Relaxed structures from a DFT study of O on F's site in AlF3 (R-3c)

They can include metastable forms and reference structures, such as a clean host or a free molecule. Learned potentials proposed many of the starting structures, and made any amorphous part.

A periodic cell (Al16F47O, charge -1), relaxed in r2SCAN:
64
Lattice="-4.884 -8.4593 0 -9.768 0 0 -4.884 -2.8198 -8.323" pbc="T T T"
Al -17.085 -7.052 -8.322
Al -12.201 -7.024 -8.3
Al -14.637 -2.833 -8.316
Al -9.776 -2.829 -8.316
F -13.672 -3.964 -7.359
F -14.228 -9.877 -7.274
F -9.357 -9.85 -7.316
F -16.087 -8.128 -7.282
F -11.187 -8.104 -7.268
F -13.649 -7.418 -7.297
F -8.759 -7.377 -7.297
F -11.824 -5.619 -7.263
F -6.889 -5.642 -7.282
F -8.74 -3.896 -7.284
F -11.196 -3.177 -7.328
F -6.321 -3.154 -7.285
Al -14.656 -8.468 -6.227
Al -9.742 -8.465 -6.231
Al -7.313 -4.233 -6.242
Al -12.271 -4.132 -6.167
F -15.621 -9.501 -5.167
F -10.771 -9.536 -5.207
F -13.195 -8.792 -5.206
F -8.329 -8.697 -5.191
F -10.198 -7.054 -5.198
F -15.081 -7.047 -5.209
F -13.217 -5.402 -5.214
F -8.313 -5.31 -5.2
F -10.74 -4.599 -5.235
F -5.89 -4.568 -5.2
O -12.748 -2.821 -5.207
F -7.744 -2.821 -5.204
Al -14.629 -5.637 -4.173
Al -9.773 -5.634 -4.178
Al -12.267 -1.511 -4.24
Al -7.312 -1.411 -4.165
F -11.773 -8.46 -3.124
F -6.938 -8.485 -3.138
F -13.644 -6.726 -3.108
F -8.765 -6.687 -3.11
F -11.204 -5.974 -3.122
F -6.305 -6 -3.138
F -4.474 -4.251 -3.09
F -9.341 -4.227 -3.128
F -11.192 -2.468 -3.078
F -6.317 -2.489 -3.124
F -8.736 -1.747 -3.12
F -3.899 -1.68 -3.046
Al -12.202 -7.051 -2.084
Al -7.318 -7.08 -2.103
Al -9.774 -2.815 -2.089
Al -4.867 -2.808 -2.09
F -10.765 -7.379 -1.054
F -5.886 -7.416 -1.056
F -8.339 -3.174 -1.054
F -10.194 -1.407 -1.053
F -13.208 -8.12 -1.048
F -8.341 -8.108 -1.026
F -12.625 -5.641 -1.041
F -7.695 -5.641 -1.042
F -10.762 -3.903 -1.027
F -5.884 -3.863 -1.024
F -3.438 -3.163 -1.036
F -5.31 -1.416 -1.031

A periodic cell (Al16F47O, charge +1, atomic moments summing to 1.7 μB), relaxed in r2SCAN:
64
Lattice="-4.884 -8.4593 0 -9.768 0 0 -4.884 -2.8198 -8.323" pbc="T T T"
F -14.256 -9.875 -7.28
F -11.204 -8.175 -7.315
F -16.085 -8.118 -7.271
F -13.63 -7.378 -7.28
F -8.758 -7.414 -7.275
F -11.694 -5.734 -7.341
F -6.922 -5.642 -7.284
F -13.627 -3.903 -7.275
F -8.774 -3.884 -7.283
F -11.227 -3.177 -7.283
F -6.311 -3.168 -7.284
F -9.319 -9.909 -7.231
Al -12.174 -4.397 -6.383
Al -14.645 -8.45 -6.258
Al -9.787 -8.464 -6.25
Al -7.336 -4.23 -6.248
F -15.704 -9.551 -5.192
F -10.779 -9.526 -5.195
F -13.244 -8.815 -5.203
F -8.333 -8.838 -5.182
F -15.071 -7.058 -5.19
F -10.193 -7.045 -5.215
F -13.215 -5.259 -5.219
F -8.363 -5.292 -5.21
F -10.815 -4.552 -5.214
F -5.895 -4.58 -5.213
O -12.475 -2.823 -5.198
F -7.744 -2.823 -5.203
Al -4.903 -5.638 -4.155
Al -7.335 -1.415 -4.16
Al -9.762 -5.654 -4.15
Al -7.295 -9.701 -4.019
F -4.437 -4.193 -3.171
F -11.808 -8.462 -3.123
F -6.804 -8.37 -3.06
F -13.645 -6.686 -3.125
F -8.742 -6.727 -3.133
F -11.199 -5.983 -3.129
F -6.326 -5.928 -3.098
F -9.372 -4.229 -3.126
F -11.23 -2.464 -3.122
F -6.311 -2.476 -3.121
F -8.776 -1.764 -3.129
F -3.863 -1.736 -3.127
Al -12.215 -7.051 -2.082
Al -9.757 -2.826 -2.065
Al -4.898 -2.832 -2.073
Al -7.325 -6.997 -2.046
F -5.894 -3.95 -1.079
F -13.231 -8.114 -1.034
F -8.322 -8.124 -1.048
F -10.779 -7.403 -1.046
F -5.899 -7.331 -0.996
F -12.626 -5.641 -1.041
F -7.834 -5.64 -1.043
F -10.78 -3.88 -1.038
F -8.323 -3.158 -1.034
F -3.462 -3.167 -1.048
F -10.192 -1.399 -1.05
F -5.309 -1.424 -1.033
Al -9.757 -8.458 -0.018
Al -4.897 -8.449 -0.008
Al -7.325 -4.285 -0.038
Al -2.448 -4.232 0

A periodic cell (Al16F47O, atomic moments summing to 0.8 μB), relaxed in r2SCAN:
64
Lattice="-4.884 -8.4593 0 -9.768 0 0 -4.884 -2.8198 -8.323" pbc="T T T"
Al -14.65 -11.274 -8.317
Al -17.088 -7.05 -8.319
F -14.23 -9.865 -7.276
F -9.33 -9.887 -7.274
F -16.079 -8.117 -7.276
F -11.192 -8.13 -7.289
F -13.635 -7.388 -7.28
F -8.757 -7.397 -7.287
F -11.772 -5.649 -7.286
F -6.902 -5.64 -7.279
F -13.636 -3.929 -7.33
F -8.757 -3.885 -7.274
F -6.311 -3.164 -7.287
F -11.209 -3.144 -7.283
Al -12.21 -4.24 -6.257
Al -14.647 -8.454 -6.235
Al -9.763 -8.467 -6.244
Al -7.32 -4.229 -6.241
F -15.655 -9.517 -5.19
F -10.771 -9.53 -5.2
F -13.211 -8.795 -5.201
F -8.322 -8.789 -5.206
F -10.182 -7.056 -5.204
F -15.066 -7.041 -5.198
F -13.208 -5.309 -5.195
F -8.328 -5.301 -5.2
F -10.772 -4.58 -5.209
F -5.887 -4.567 -5.201
O -12.721 -2.819 -5.2
F -7.739 -2.818 -5.201
Al -9.763 -5.644 -4.165
Al -4.88 -5.631 -4.156
Al -7.32 -1.409 -4.161
Al -7.324 -9.858 -4.144
F -11.786 -8.457 -3.121
F -6.889 -8.449 -3.114
F -13.641 -6.701 -3.115
F -8.751 -6.712 -3.121
F -11.196 -5.98 -3.124
F -6.31 -5.968 -3.112
F -9.344 -4.233 -3.123
F -4.446 -4.21 -3.128
F -11.208 -2.494 -3.118
F -6.308 -2.473 -3.116
F -8.756 -1.755 -3.126
F -3.866 -1.707 -3.07
Al -12.205 -7.047 -2.081
Al -7.321 -7.045 -2.075
Al -9.765 -2.825 -2.083
Al -4.879 -2.808 -2.071
F -10.198 -1.406 -1.06
F -13.219 -8.118 -1.047
F -8.332 -8.116 -1.034
F -10.772 -7.386 -1.042
F -5.89 -7.381 -1.032
F -12.623 -5.639 -1.039
F -7.751 -5.638 -1.039
F -10.77 -3.892 -1.035
F -5.889 -3.894 -1.046
F -8.332 -3.161 -1.043
F -3.449 -3.159 -1.031
F -5.314 -1.412 -1.018
Al -7.32 -4.233 -0.002
Al -9.765 -0.009 -0.007

A periodic cell (Al38F113O, charge -1), relaxed in r2SCAN:
152
Lattice="0 0 -12.4844 7.326 9.8692 4.1615 12.21 -1.4099 -4.1615" pbc="T T T"
F 12.625 0.013 -15.628
Al 12.235 1.402 -14.555
F 6.32 0.342 -13.52
F 11.198 0.353 -13.519
F 8.758 1.068 -13.517
F 13.642 1.175 -13.507
F 11.765 2.839 -13.539
Al 4.876 -0.006 -12.477
Al 9.782 0.003 -12.479
Al 12.207 4.224 -12.49
F 3.461 -0.364 -11.497
F 15.666 3.874 -11.457
F 10.775 -1.069 -11.438
F 8.345 -0.343 -11.443
F 5.312 1.409 -11.445
F 10.185 1.42 -11.433
F 8.34 3.171 -11.429
F 13.212 3.165 -11.446
F 5.898 3.882 -11.442
F 10.779 3.894 -11.438
F 12.626 5.638 -11.449
F 15.667 7.393 -11.444
F 18.098 8.122 -11.448
Al 4.879 2.808 -10.391
Al 9.772 2.835 -10.387
Al 14.656 2.773 -10.437
Al 12.212 7.046 -10.406
Al 17.107 7.053 -10.403
O 1.911 0.001 -9.364
F 6.92 -0.001 -9.363
F 13.637 1.748 -9.356
F 8.767 1.76 -9.35
F 6.338 2.485 -9.366
F 11.204 2.481 -9.357
F 4.481 4.249 -9.38
F 14.254 4.208 -9.379
F 6.318 5.992 -9.36
F 11.203 5.995 -9.352
F 16.088 5.98 -9.371
F 8.754 6.713 -9.368
F 13.647 6.693 -9.373
F 11.816 8.463 -9.388
F 16.68 8.462 -9.362
F 11.764 -0.012 -9.325
F 3.907 1.783 -9.337
F 9.366 4.249 -9.345
Al 2.386 1.308 -8.398
Al 7.329 1.412 -8.319
Al 12.212 1.404 -8.321
Al 4.886 5.639 -8.325
Al 14.659 5.623 -8.339
Al 9.771 5.685 -8.289
Al 7.342 9.858 -8.312
F 8.308 8.723 -7.364
F 8.35 0.344 -7.28
F 13.228 0.342 -7.28
F 5.911 1.066 -7.276
F 10.784 1.077 -7.268
F 2.85 2.793 -7.299
F 7.748 2.82 -7.272
F 12.628 2.817 -7.279
F 5.898 4.571 -7.283
F 10.784 4.585 -7.271
F 15.673 4.566 -7.29
F 8.331 5.294 -7.278
F 13.231 5.286 -7.294
F 5.303 7.049 -7.287
F 15.074 7.04 -7.293
F 10.175 7.074 -7.264
F 13.238 8.798 -7.288
F 3.461 0.361 -7.23
F 0.984 1.146 -7.199
Al 0.016 0.012 -6.251
Al 4.876 0.001 -6.248
Al 9.778 -0.002 -6.236
Al 7.327 4.234 -6.233
Al 12.215 4.229 -6.242
Al 14.656 8.454 -6.247
Al 9.712 8.56 -6.166
F 6.319 -0.345 -5.202
F 11.203 -0.348 -5.205
F 4.485 1.399 -5.175
F 9.354 1.404 -5.191
F 14.242 1.411 -5.204
F 6.32 3.154 -5.2
F 11.202 3.158 -5.201
F 3.879 3.87 -5.213
F 8.759 3.881 -5.193
F 13.654 3.884 -5.214
F 6.883 5.621 -5.186
F 11.811 5.62 -5.189
F 16.682 5.643 -5.211
F 8.758 7.286 -5.218
F 13.665 7.383 -5.199
F 18.531 7.398 -5.198
F 6.315 8.111 -5.204
F 11.234 8.087 -5.227
F 16.091 8.116 -5.209
Al 4.888 2.815 -4.161
Al 9.778 2.816 -4.152
Al 14.657 2.817 -4.162
Al 7.351 7.059 -4.17
Al 12.205 7.06 -4.175
Al 17.104 7.053 -4.169
F 2.869 -0.001 -3.12
F 7.747 -0.002 -3.118
F 5.903 1.757 -3.11
F 10.786 1.756 -3.115
F 3.454 2.481 -3.125
F 8.343 2.473 -3.113
F 13.217 2.492 -3.14
F 5.306 4.224 -3.12
F 10.188 4.23 -3.118
F 15.074 4.234 -3.125
F 8.33 5.969 -3.101
F 13.225 5.987 -3.124
F 5.902 6.702 -3.126
F 10.783 6.703 -3.118
F 15.672 6.707 -3.127
F 7.741 8.447 -3.097
F 12.639 8.457 -3.118
F 17.512 8.459 -3.121
Al 2.45 1.408 -2.078
Al 7.329 1.406 -2.071
Al 4.895 5.641 -2.088
Al 9.768 5.643 -2.081
Al 14.652 5.642 -2.088
F 1.436 0.345 -1.051
F 3.889 1.077 -1.055
F 6.916 2.82 -1.034
F 3.879 4.578 -1.044
F 8.762 4.571 -1.029
F 13.639 4.575 -1.046
F 6.318 5.294 -1.039
F 11.198 5.305 -1.037
F 16.081 5.302 -1.043
F 9.351 7.05 -1.038
F 14.239 7.05 -1.045
F 11.214 8.788 -1.025
F 16.085 8.801 -1.039
F 8.762 9.526 -1.027
Al 7.327 4.23 0.009
Al 9.774 8.46 -0.002
Al 14.654 8.459 -0.002
F 3.459 3.166 1.034
F 7.743 5.643 1.041
F 5.899 7.384 1.027
F 10.778 7.386 1.045
F 8.343 8.118 1.039
F 13.227 8.108 1.033
Al 7.327 7.059 2.082
F 6.88 8.476 3.084

A periodic cell (Al38F113O, charge +1, atomic moments summing to 1.7 μB), relaxed in r2SCAN:
152
Lattice="0 0 -12.4844 7.326 9.8692 4.1615 12.21 -1.4099 -4.1615" pbc="T T T"
F 12.647 -0.028 -15.574
Al 12.187 1.413 -14.574
F 6.317 0.345 -13.527
F 11.204 0.332 -13.53
F 13.645 1.033 -13.507
F 8.758 1.066 -13.533
F 11.808 2.805 -13.515
Al 4.897 0.001 -12.502
Al 9.758 -0.008 -12.492
Al 12.214 4.232 -12.482
F 10.198 1.39 -11.458
F 8.337 3.138 -11.472
F 10.783 3.873 -11.452
F 12.643 5.642 -11.452
F 10.787 -1.07 -11.448
F 3.426 -0.37 -11.437
F 8.332 -0.338 -11.443
F 5.264 1.397 -11.426
F 3.444 3.16 -11.43
F 13.241 3.171 -11.433
F 5.895 3.888 -11.449
F 15.664 3.947 -11.407
F 15.666 7.387 -11.444
F 18.119 8.113 -11.44
Al 4.886 2.837 -10.416
Al 9.765 2.785 -10.432
Al 12.211 7.045 -10.409
Al 17.088 7.047 -10.402
Al 14.652 2.911 -10.339
O 2.155 0.002 -9.363
F 6.887 0.003 -9.36
F 11.801 0.006 -9.373
F 8.743 1.731 -9.382
F 13.645 1.777 -9.362
F 6.287 2.47 -9.362
F 11.19 2.47 -9.37
F 9.311 4.183 -9.401
F 11.197 5.929 -9.413
F 6.309 5.972 -9.366
F 8.762 6.681 -9.368
F 16.673 8.456 -9.365
F 3.829 1.74 -9.345
F 4.446 4.214 -9.341
F 14.192 4.28 -9.327
F 16.077 5.99 -9.349
F 13.633 6.731 -9.348
F 11.773 8.449 -9.349
Al 9.77 5.551 -8.387
Al 7.32 1.408 -8.326
Al 12.208 1.417 -8.32
Al 4.882 5.648 -8.314
Al 14.646 5.675 -8.293
Al 2.468 1.589 -8.181
F 10.261 6.949 -7.35
F 8.325 0.34 -7.285
F 13.219 0.343 -7.284
F 3.424 0.373 -7.287
F 1.023 1.081 -7.292
F 5.878 1.07 -7.284
F 10.775 1.069 -7.288
F 7.738 2.818 -7.292
F 12.64 2.821 -7.281
F 10.779 4.517 -7.317
F 5.891 4.576 -7.279
F 15.657 4.588 -7.269
F 8.353 5.286 -7.299
F 13.21 5.321 -7.259
F 5.316 7.057 -7.279
F 15.073 7.07 -7.263
F 8.353 8.79 -7.272
F 13.207 8.808 -7.279
F 2.937 2.923 -7.214
Al 9.797 8.284 -6.382
Al 4.896 0.007 -6.223
Al 9.76 0.004 -6.247
Al 7.324 4.227 -6.25
Al 12.204 4.228 -6.244
Al 14.646 8.472 -6.231
Al 19.518 8.454 -6.225
F 6.318 -0.342 -5.202
F 11.196 -0.329 -5.196
F 4.452 1.432 -5.217
F 9.341 1.416 -5.211
F 14.229 1.409 -5.197
F 6.307 3.176 -5.201
F 11.197 3.166 -5.201
F 8.754 3.893 -5.211
F 13.625 3.894 -5.188
F 16.665 5.641 -5.19
F 6.924 5.655 -5.215
F 11.764 5.658 -5.214
F 8.764 7.429 -5.217
F 13.612 7.405 -5.2
F 18.517 7.381 -5.207
F 6.321 8.122 -5.199
F 11.157 8.132 -5.219
F 16.072 8.124 -5.188
F 3.866 3.948 -5.149
Al 12.194 -1.407 -4.18
Al 4.883 2.837 -4.15
Al 9.76 2.824 -4.171
Al 14.644 2.822 -4.16
Al 7.305 7.045 -4.152
Al 17.085 7.048 -4.151
Al 12.213 7.037 -4.145
F 7.763 8.488 -3.153
F 2.854 0.001 -3.121
F 7.747 0.001 -3.123
F 10.775 1.742 -3.131
F 5.891 1.751 -3.129
F 3.455 2.48 -3.112
F 8.336 2.484 -3.128
F 13.221 2.458 -3.108
F 5.31 4.24 -3.106
F 10.184 4.23 -3.124
F 15.065 4.226 -3.117
F 8.342 6.001 -3.134
F 13.219 5.98 -3.114
F 5.894 6.723 -3.109
F 10.772 6.713 -3.13
F 15.656 6.71 -3.113
F 12.59 8.478 -3.136
F 17.516 8.461 -3.119
Al 2.438 1.413 -2.083
Al 7.327 1.414 -2.093
Al 4.876 5.644 -2.068
Al 9.767 5.638 -2.081
Al 14.654 5.638 -2.073
F 8.753 4.572 -1.053
F 8.749 9.526 -1.05
F 1.426 0.342 -1.03
F 3.862 1.057 -1.03
F 6.898 2.819 -1.05
F 3.865 4.57 -1.032
F 13.642 4.567 -1.038
F 6.311 5.304 -1.035
F 11.2 5.292 -1.046
F 16.087 5.295 -1.038
F 14.229 7.05 -1.038
F 9.352 7.051 -1.044
F 11.19 8.82 -1.049
F 16.085 8.801 -1.04
Al 7.327 4.226 -0.012
Al 9.765 8.459 0.002
Al 14.657 8.457 0.004
F 7.747 5.627 1.04
F 5.893 7.392 1.047
F 10.785 7.394 1.032
F 8.336 8.11 1.04
F 13.222 8.122 1.046
Al 7.325 7.037 2.076
F 6.92 8.448 3.132

A periodic cell (Al38F113O, atomic moments summing to 0.8 μB), relaxed in r2SCAN:
152
Lattice="0 0 -12.4844 7.326 9.8692 4.1615 12.21 -1.4099 -4.1615" pbc="T T T"
F 12.641 -0.018 -15.598
Al 12.212 1.403 -14.566
F 6.312 0.342 -13.523
F 11.201 0.339 -13.525
F 8.756 1.068 -13.525
F 13.649 1.082 -13.529
F 11.791 2.816 -13.527
Al 4.88 0.004 -12.483
Al 9.769 0.001 -12.484
Al 12.21 4.227 -12.486
F 10.782 -1.062 -11.441
F 3.44 -0.329 -11.447
F 8.337 -0.34 -11.444
F 5.303 1.411 -11.441
F 10.188 1.411 -11.444
F 3.453 3.162 -11.443
F 8.336 3.159 -11.445
F 13.222 3.16 -11.444
F 5.894 3.889 -11.444
F 10.778 3.887 -11.445
F 15.663 3.893 -11.442
F 12.629 5.639 -11.445
F 15.662 7.39 -11.444
F 18.106 8.113 -11.449
Al 12.211 -1.397 -10.396
Al 4.884 2.822 -10.4
Al 9.768 2.818 -10.404
Al 14.652 2.826 -10.399
Al 12.209 7.049 -10.404
Al 17.095 7.05 -10.404
O 1.925 -0.001 -9.363
F 6.905 0.001 -9.363
F 11.779 0.004 -9.351
F 3.875 1.762 -9.353
F 8.756 1.751 -9.361
F 13.641 1.757 -9.358
F 6.317 2.483 -9.362
F 11.199 2.483 -9.361
F 4.463 4.234 -9.363
F 9.346 4.227 -9.364
F 14.23 4.234 -9.362
F 6.316 5.978 -9.364
F 11.2 5.976 -9.366
F 16.082 5.982 -9.364
F 8.757 6.703 -9.367
F 13.64 6.71 -9.363
F 11.787 8.46 -9.361
F 16.675 8.46 -9.364
Al 2.439 1.429 -8.303
Al 7.324 1.411 -8.322
Al 12.209 1.414 -8.319
Al 4.884 5.641 -8.323
Al 9.768 5.633 -8.327
Al 14.651 5.643 -8.322
F 3.44 0.327 -7.279
F 8.335 0.342 -7.282
F 13.22 0.344 -7.282
F 5.89 1.067 -7.283
F 10.777 1.074 -7.278
F 2.875 2.831 -7.274
F 7.744 2.82 -7.28
F 12.633 2.822 -7.28
F 5.895 4.573 -7.28
F 10.779 4.566 -7.283
F 15.663 4.572 -7.283
F 8.339 5.298 -7.281
F 13.22 5.3 -7.281
F 5.305 7.049 -7.282
F 10.201 7.038 -7.289
F 15.071 7.052 -7.283
F 8.339 8.758 -7.33
F 13.217 8.803 -7.281
F 1.014 1.112 -7.234
Al 9.764 8.44 -6.261
Al 4.881 -0.004 -6.243
Al 9.767 0 -6.242
Al 7.325 4.232 -6.24
Al 12.21 4.23 -6.24
Al 14.651 8.461 -6.242
F 6.312 -0.343 -5.203
F 11.199 -0.343 -5.201
F 4.461 1.409 -5.203
F 9.345 1.409 -5.201
F 14.231 1.409 -5.201
F 6.314 3.162 -5.2
F 11.199 3.159 -5.2
F 3.874 3.892 -5.198
F 8.756 3.889 -5.199
F 13.642 3.889 -5.201
F 6.906 5.642 -5.198
F 11.788 5.636 -5.2
F 16.672 5.641 -5.203
F 8.764 7.376 -5.199
F 13.643 7.389 -5.202
F 18.525 7.394 -5.203
F 6.316 8.12 -5.202
F 11.199 8.107 -5.21
F 16.083 8.12 -5.202
Al 4.883 2.819 -4.161
Al 9.768 2.818 -4.161
Al 14.652 2.819 -4.161
Al 12.21 7.048 -4.164
Al 7.327 7.056 -4.16
Al 17.094 7.05 -4.162
F 2.864 0 -3.121
F 7.743 -0.001 -3.121
F 5.893 1.75 -3.121
F 10.78 1.744 -3.123
F 3.452 2.479 -3.121
F 8.337 2.477 -3.12
F 13.219 2.473 -3.125
F 5.304 4.231 -3.121
F 10.187 4.228 -3.12
F 15.072 4.229 -3.121
F 8.335 5.986 -3.117
F 13.22 5.979 -3.122
F 5.896 6.715 -3.119
F 10.779 6.707 -3.122
F 15.662 6.708 -3.122
F 7.757 8.478 -3.129
F 12.629 8.457 -3.123
F 17.514 8.46 -3.122
Al 2.441 1.41 -2.082
Al 7.324 1.409 -2.08
Al 4.884 5.641 -2.081
Al 9.767 5.639 -2.081
Al 14.652 5.639 -2.081
F 1.429 0.338 -1.048
F 3.872 1.072 -1.041
F 6.903 2.819 -1.041
F 3.873 4.571 -1.041
F 8.756 4.569 -1.042
F 13.642 4.569 -1.041
F 6.315 5.298 -1.042
F 11.198 5.296 -1.042
F 16.083 5.3 -1.041
F 9.347 7.05 -1.041
F 14.229 7.048 -1.041
F 11.199 8.796 -1.039
F 16.081 8.8 -1.042
F 8.756 9.532 -1.033
Al 7.325 4.228 -0.001
Al 9.767 8.459 0.001
Al 14.65 8.458 -0.001
F 7.748 5.637 1.038
F 5.894 7.386 1.035
F 10.777 7.389 1.041
F 8.336 8.116 1.039
F 13.219 8.118 1.04
Al 7.325 7.046 2.077
F 6.894 8.456 3.108
Al 7.326 9.858 4.154

A periodic cell (Al16F47O, charge +1, net moment 2 μB), relaxed in HSE06:
64
Lattice="-4.884 -8.4593 0 -9.768 0 0 -4.884 -2.8198 -8.323" pbc="T T T"
F -11.686 -5.75 -7.352
F -14.274 -9.877 -7.277
F -11.197 -8.175 -7.318
F -16.077 -8.104 -7.272
F -13.617 -7.39 -7.27
F -8.756 -7.428 -7.278
F -6.938 -5.642 -7.283
F -13.613 -3.905 -7.281
F -8.766 -3.872 -7.283
F -11.222 -3.2 -7.277
F -6.301 -3.182 -7.285
F -9.319 -9.916 -7.222
Al -12.169 -4.427 -6.399
Al -14.65 -8.452 -6.252
Al -9.785 -8.468 -6.249
Al -7.335 -4.23 -6.246
F -15.724 -9.538 -5.193
F -10.785 -9.511 -5.191
F -13.253 -8.826 -5.201
F -8.338 -8.839 -5.167
F -15.06 -7.057 -5.186
F -10.183 -7.046 -5.219
F -13.221 -5.258 -5.234
F -8.367 -5.278 -5.205
F -10.836 -4.565 -5.213
F -5.9 -4.59 -5.214
O -12.507 -2.821 -5.202
F -7.73 -2.822 -5.203
Al -9.765 -5.652 -4.154
Al -4.9 -5.634 -4.157
Al -7.336 -1.415 -4.16
Al -7.288 -9.674 -4.005
F -4.437 -4.186 -3.182
F -11.826 -8.461 -3.123
F -13.639 -6.673 -3.127
F -8.732 -6.716 -3.136
F -11.193 -6 -3.134
F -6.312 -5.929 -3.087
F -9.389 -4.228 -3.128
F -6.302 -2.462 -3.12
F -11.223 -2.445 -3.131
F -8.768 -1.773 -3.124
F -3.847 -1.735 -3.122
F -6.798 -8.355 -3.05
Al -12.216 -7.049 -2.082
Al -9.759 -2.824 -2.067
Al -4.894 -2.833 -2.077
Al -7.323 -6.987 -2.039
F -8.332 -8.111 -1.052
F -5.906 -3.946 -1.096
F -10.178 -1.395 -1.05
F -13.238 -8.101 -1.034
F -10.789 -7.418 -1.044
F -5.904 -7.333 -0.986
F -12.61 -5.64 -1.041
F -7.836 -5.64 -1.044
F -10.788 -3.865 -1.039
F -8.331 -3.17 -1.032
F -3.47 -3.18 -1.049
F -5.297 -1.427 -1.033
Al -9.759 -8.459 -0.016
Al -4.894 -8.448 -0.004
Al -7.324 -4.296 -0.044
Al -2.448 -4.232 0.001

A periodic cell (Al16F47O, net moment 1 μB), relaxed in HSE06:
64
Lattice="-4.884 -8.4593 0 -9.768 0 0 -4.884 -2.8198 -8.323" pbc="T T T"
Al -14.65 -11.275 -8.318
Al -17.089 -7.05 -8.32
F -14.245 -9.867 -7.276
F -9.343 -9.887 -7.27
F -16.073 -8.105 -7.278
F -11.186 -8.121 -7.289
F -13.628 -7.401 -7.281
F -8.749 -7.408 -7.287
F -11.779 -5.657 -7.291
F -6.917 -5.64 -7.279
F -13.628 -3.917 -7.329
F -8.75 -3.873 -7.275
F -11.201 -3.163 -7.282
F -6.302 -3.178 -7.285
Al -12.208 -4.256 -6.264
Al -14.647 -8.455 -6.236
Al -9.763 -8.464 -6.243
Al -7.321 -4.229 -6.24
F -15.665 -9.505 -5.191
F -10.777 -9.516 -5.199
F -13.22 -8.809 -5.201
F -8.331 -8.791 -5.201
F -10.171 -7.052 -5.204
F -15.055 -7.044 -5.198
F -13.215 -5.305 -5.2
F -8.335 -5.288 -5.199
F -10.781 -4.591 -5.208
F -5.894 -4.58 -5.202
O -12.702 -2.819 -5.2
F -7.724 -2.818 -5.201
Al -9.763 -5.643 -4.164
Al -4.879 -5.633 -4.158
Al -7.32 -1.409 -4.16
Al -7.324 -9.84 -4.136
F -11.801 -8.458 -3.12
F -6.894 -8.442 -3.108
F -13.633 -6.69 -3.114
F -8.745 -6.698 -3.12
F -11.189 -5.993 -3.123
F -6.302 -5.978 -3.113
F -9.361 -4.232 -3.122
F -4.459 -4.212 -3.13
F -11.2 -2.476 -3.12
F -6.302 -2.462 -3.117
F -8.75 -1.766 -3.126
F -3.861 -1.722 -3.071
Al -12.205 -7.048 -2.081
Al -7.321 -7.041 -2.074
Al -9.765 -2.822 -2.083
Al -4.88 -2.811 -2.072
F -10.183 -1.404 -1.059
F -13.224 -8.105 -1.044
F -8.339 -8.103 -1.034
F -10.78 -7.4 -1.041
F -5.897 -7.391 -1.029
F -12.609 -5.638 -1.04
F -7.741 -5.638 -1.04
F -10.779 -3.876 -1.036
F -5.896 -3.886 -1.048
F -8.339 -3.172 -1.042
F -3.456 -3.172 -1.034
F -5.299 -1.413 -1.02
Al -7.321 -4.236 -0.004
Al -9.764 -0.007 -0.005

A periodic cell (Al16F47O, charge -1), relaxed in HSE06:
64
Lattice="-4.884 -8.4593 0 -9.768 0 0 -4.884 -2.8198 -8.323" pbc="T T T"
Al -12.202 -7.024 -8.303
Al -14.638 -2.832 -8.318
Al -9.775 -2.829 -8.316
F -13.663 -3.942 -7.354
F -14.244 -9.878 -7.274
F -9.368 -9.856 -7.309
F -16.081 -8.115 -7.283
F -11.186 -8.094 -7.269
F -13.643 -7.426 -7.295
F -8.752 -7.389 -7.298
F -11.836 -5.622 -7.267
F -6.904 -5.642 -7.282
F -8.735 -3.886 -7.284
F -11.186 -3.187 -7.328
F -6.312 -3.167 -7.282
Al -14.657 -8.468 -6.228
Al -9.747 -8.464 -6.236
Al -7.315 -4.232 -6.24
Al -12.264 -4.129 -6.165
F -15.63 -9.492 -5.173
F -10.776 -9.524 -5.203
F -13.202 -8.803 -5.206
F -8.34 -8.718 -5.197
F -10.184 -7.055 -5.196
F -15.068 -7.047 -5.211
F -13.223 -5.382 -5.207
F -8.319 -5.299 -5.199
F -10.746 -4.608 -5.229
F -5.893 -4.577 -5.202
O -12.717 -2.818 -5.203
F -7.731 -2.82 -5.203
Al -14.631 -5.638 -4.17
Al -9.773 -5.634 -4.177
Al -12.263 -1.513 -4.239
Al -7.314 -1.411 -4.165
F -11.787 -8.461 -3.123
F -6.951 -8.481 -3.135
F -13.636 -6.713 -3.108
F -8.759 -6.679 -3.111
F -11.197 -5.988 -3.122
F -6.301 -6.009 -3.139
F -9.358 -4.227 -3.129
F -4.484 -4.249 -3.095
F -11.185 -2.46 -3.08
F -6.31 -2.476 -3.125
F -8.734 -1.759 -3.123
F -3.895 -1.703 -3.052
Al -12.203 -7.05 -2.082
Al -7.318 -7.077 -2.103
Al -9.774 -2.815 -2.09
Al -4.87 -2.812 -2.087
F -10.772 -7.392 -1.054
F -5.893 -7.426 -1.055
F -8.347 -3.183 -1.054
F -10.18 -1.408 -1.053
F -13.212 -8.108 -1.044
F -8.346 -8.097 -1.028
F -12.612 -5.641 -1.042
F -7.687 -5.64 -1.042
F -10.772 -3.89 -1.028
F -5.892 -3.856 -1.026
F -3.444 -3.174 -1.038
F -5.295 -1.414 -1.033
Al -12.203 -4.232 0
